Relaxed structures: Co2Ni2GeSi3

Biaxial strain was applied to Co2Ni2GeSi3 in the (001) plane. Positive strain is tensile. Indices refer to the conventional cell of the ordered crystal (Pm). The atoms and the rest of the lattice relaxed, so that the only stress is the imposed one.

Co2Ni2GeSi3 (Pm), relaxed in PBE (GPAW):
{"group": "Pm", "cell": {"a": 5.262, "b": 3.209, "c": 5.884, "beta": 90.34}, "sites": [["Co", "1a", 0.0103, 0, 0.8114], ["Co", "1b", 0.9977, 0.5, 0.1927], ["Ge", "1b", 0.8199, 0.5, 0.5729], ["Ni", "1a", 0.4979, 0, 0.6985], ["Ni", "1b", 0.4908, 0.5, 0.2989], ["Si", "1a", 0.181, 0, 0.4251], ["Si", "1a", 0.6963, 0, 0.0731], ["Si", "1b", 0.3062, 0.5, 0.9273]]}

Co2Ni2GeSi3 (Pm), relaxed in optB86b-vdW (VASP):
{"group": "Pm", "cell": {"a": 5.228, "b": 3.197, "c": 5.844, "beta": 90.33}, "sites": [["Co", "1a", 0.0102, 0, 0.811], ["Co", "1b", 0.9975, 0.5, 0.193], ["Ge", "1b", 0.8195, 0.5, 0.5736], ["Ni", "1a", 0.4985, 0, 0.6982], ["Ni", "1b", 0.4908, 0.5, 0.2992], ["Si", "1a", 0.1809, 0, 0.4247], ["Si", "1a", 0.6975, 0, 0.0738], ["Si", "1b", 0.305, 0.5, 0.9266]]}

Co2Ni2GeSi3 (Pm), relaxed in vdW-DF (SIESTA):
{"group": "Pm", "cell": {"a": 5.33, "b": 3.283, "c": 5.989, "beta": 90.35}, "sites": [["Co", "1a", 0.0104, 0, 0.8117], ["Co", "1b", 0.9992, 0.5, 0.1937], ["Ge", "1b", 0.8189, 0.5, 0.5739], ["Ni", "1a", 0.496, 0, 0.7012], ["Ni", "1b", 0.4911, 0.5, 0.295], ["Si", "1a", 0.1814, 0, 0.4241], ["Si", "1a", 0.6983, 0, 0.0736], ["Si", "1b", 0.3047, 0.5, 0.9268]]}

Co2Ni2GeSi3 (Pm), -0.5% biaxial strain in the (001) plane, relaxed in PBE (GPAW):
{"group": "Pm", "cell": {"a": 5.235, "b": 3.194, "c": 5.911, "beta": 90.37}, "sites": [["Co", "1a", 0.0099, 0, 0.811], ["Co", "1b", 0.9977, 0.5, 0.1931], ["Ge", "1b", 0.8196, 0.5, 0.5721], ["Ni", "1a", 0.4979, 0, 0.6991], ["Ni", "1b", 0.4909, 0.5, 0.2984], ["Si", "1a", 0.1816, 0, 0.4257], ["Si", "1a", 0.6962, 0, 0.0723], ["Si", "1b", 0.3062, 0.5, 0.9281]]}

Co2Ni2GeSi3 (Pm), -0.5% biaxial strain in the (001) plane, relaxed in optB86b-vdW (VASP):
{"group": "Pm", "cell": {"a": 5.202, "b": 3.181, "c": 5.872, "beta": 90.36}, "sites": [["Co", "1a", 0.0099, 0, 0.8107], ["Co", "1b", 0.9975, 0.5, 0.1933], ["Ge", "1b", 0.8193, 0.5, 0.5727], ["Ni", "1a", 0.4985, 0, 0.6988], ["Ni", "1b", 0.491, 0.5, 0.2987], ["Si", "1a", 0.1814, 0, 0.4253], ["Si", "1a", 0.6974, 0, 0.073], ["Si", "1b", 0.305, 0.5, 0.9275]]}

Co2Ni2GeSi3 (Pm), -0.5% biaxial strain in the (001) plane, relaxed in vdW-DF (SIESTA):
{"group": "Pm", "cell": {"a": 5.306, "b": 3.264, "c": 6.015, "beta": 90.37}, "sites": [["Co", "1a", 0.01, 0, 0.8116], ["Co", "1b", 0.9989, 0.5, 0.194], ["Ge", "1b", 0.8189, 0.5, 0.573], ["Ni", "1a", 0.4961, 0, 0.7014], ["Ni", "1b", 0.4913, 0.5, 0.2947], ["Si", "1a", 0.1818, 0, 0.4248], ["Si", "1a", 0.698, 0, 0.0727], ["Si", "1b", 0.305, 0.5, 0.9278]]}

Co2Ni2GeSi3 (Pm), -1% biaxial strain in the (001) plane, relaxed in PBE (GPAW):
{"group": "Pm", "cell": {"a": 5.208, "b": 3.178, "c": 5.939, "beta": 90.41}, "sites": [["Co", "1a", 0.0095, 0, 0.8106], ["Co", "1b", 0.9977, 0.5, 0.1935], ["Ge", "1b", 0.8194, 0.5, 0.5713], ["Ni", "1a", 0.4979, 0, 0.6998], ["Ni", "1b", 0.4911, 0.5, 0.2979], ["Si", "1a", 0.1822, 0, 0.4263], ["Si", "1a", 0.6961, 0, 0.0715], ["Si", "1b", 0.3061, 0.5, 0.929]]}

Co2Ni2GeSi3 (Pm), -1% biaxial strain in the (001) plane, relaxed in optB86b-vdW (VASP):
{"group": "Pm", "cell": {"a": 5.176, "b": 3.165, "c": 5.899, "beta": 90.39}, "sites": [["Co", "1a", 0.0095, 0, 0.8104], ["Co", "1b", 0.9976, 0.5, 0.1937], ["Ge", "1b", 0.8191, 0.5, 0.5719], ["Ni", "1a", 0.4985, 0, 0.6994], ["Ni", "1b", 0.4912, 0.5, 0.2982], ["Si", "1a", 0.182, 0, 0.4259], ["Si", "1a", 0.6973, 0, 0.0722], ["Si", "1b", 0.305, 0.5, 0.9283]]}

Co2Ni2GeSi3 (Pm), -1% biaxial strain in the (001) plane, relaxed in vdW-DF (SIESTA):
{"group": "Pm", "cell": {"a": 5.279, "b": 3.248, "c": 6.041, "beta": 90.41}, "sites": [["Co", "1a", 0.0097, 0, 0.8112], ["Co", "1b", 0.9988, 0.5, 0.1943], ["Ge", "1b", 0.8188, 0.5, 0.5722], ["Ni", "1a", 0.4962, 0, 0.7018], ["Ni", "1b", 0.4915, 0.5, 0.2945], ["Si", "1a", 0.1823, 0, 0.4255], ["Si", "1a", 0.6977, 0, 0.0718], ["Si", "1b", 0.3051, 0.5, 0.9287]]}

Co2Ni2GeSi3 (Pm), -1.5% biaxial strain in the (001) plane, relaxed in PBE (GPAW):
{"group": "Pm", "cell": {"a": 5.182, "b": 3.162, "c": 5.968, "beta": 90.43}, "sites": [["Co", "1a", 0.0091, 0, 0.8103], ["Co", "1b", 0.9978, 0.5, 0.194], ["Ge", "1b", 0.8191, 0.5, 0.5705], ["Ni", "1a", 0.4979, 0, 0.7005], ["Ni", "1b", 0.4914, 0.5, 0.2974], ["Si", "1a", 0.1829, 0, 0.427], ["Si", "1a", 0.6959, 0, 0.0707], ["Si", "1b", 0.3059, 0.5, 0.9297]]}

Co2Ni2GeSi3 (Pm), -1.5% biaxial strain in the (001) plane, relaxed in optB86b-vdW (VASP):
{"group": "Pm", "cell": {"a": 5.15, "b": 3.149, "c": 5.928, "beta": 90.42}, "sites": [["Co", "1a", 0.0091, 0, 0.81], ["Co", "1b", 0.9976, 0.5, 0.1941], ["Ge", "1b", 0.8188, 0.5, 0.571], ["Ni", "1a", 0.4984, 0, 0.7001], ["Ni", "1b", 0.4914, 0.5, 0.2976], ["Si", "1a", 0.1826, 0, 0.4266], ["Si", "1a", 0.6972, 0, 0.0714], ["Si", "1b", 0.3049, 0.5, 0.9292]]}

Co2Ni2GeSi3 (Pm), -1.5% biaxial strain in the (001) plane, relaxed in vdW-DF (SIESTA):
{"group": "Pm", "cell": {"a": 5.253, "b": 3.231, "c": 6.068, "beta": 90.46}, "sites": [["Co", "1a", 0.0092, 0, 0.8108], ["Co", "1b", 0.9989, 0.5, 0.1946], ["Ge", "1b", 0.8187, 0.5, 0.5713], ["Ni", "1a", 0.4961, 0, 0.7025], ["Ni", "1b", 0.4917, 0.5, 0.2942], ["Si", "1a", 0.1829, 0, 0.4261], ["Si", "1a", 0.6975, 0, 0.071], ["Si", "1b", 0.305, 0.5, 0.9295]]}

Co2Ni2GeSi3 (Pm), -1.5% biaxial strain in the (001) plane, other dimensions held, relaxed in PBE (GPAW):
{"group": "Pm", "cell": {"a": 5.182, "b": 3.162, "c": 5.884, "beta": 90.34}, "sites": [["Co", "1a", 0.0102, 0, 0.8112], ["Co", "1b", 0.997, 0.5, 0.1928], ["Ge", "1b", 0.82, 0.5, 0.5718], ["Ni", "1a", 0.4986, 0, 0.6984], ["Ni", "1b", 0.4905, 0.5, 0.2993], ["Si", "1a", 0.1814, 0, 0.426], ["Si", "1a", 0.695, 0, 0.0719], ["Si", "1b", 0.3073, 0.5, 0.9286]]}

Co2Ni2GeSi3 (Pm), -1.5% biaxial strain in the (001) plane, other dimensions held, relaxed in optB86b-vdW (VASP):
{"group": "Pm", "cell": {"a": 5.15, "b": 3.149, "c": 5.844, "beta": 90.32}, "sites": [["Co", "1a", 0.0102, 0, 0.8109], ["Co", "1b", 0.9968, 0.5, 0.193], ["Ge", "1b", 0.8198, 0.5, 0.5723], ["Ni", "1a", 0.4992, 0, 0.6981], ["Ni", "1b", 0.4905, 0.5, 0.2995], ["Si", "1a", 0.1811, 0, 0.4256], ["Si", "1a", 0.6961, 0, 0.0725], ["Si", "1b", 0.3062, 0.5, 0.928]]}

Co2Ni2GeSi3 (Pm), -1.5% biaxial strain in the (001) plane, other dimensions held, relaxed in vdW-DF (SIESTA):
{"group": "Pm", "cell": {"a": 5.253, "b": 3.231, "c": 5.989, "beta": 90.35}, "sites": [["Co", "1a", 0.0101, 0, 0.8114], ["Co", "1b", 0.9984, 0.5, 0.1935], ["Ge", "1b", 0.8199, 0.5, 0.5728], ["Ni", "1a", 0.4964, 0, 0.7007], ["Ni", "1b", 0.4911, 0.5, 0.2962], ["Si", "1a", 0.1815, 0, 0.425], ["Si", "1a", 0.6964, 0, 0.072], ["Si", "1b", 0.3063, 0.5, 0.9284]]}
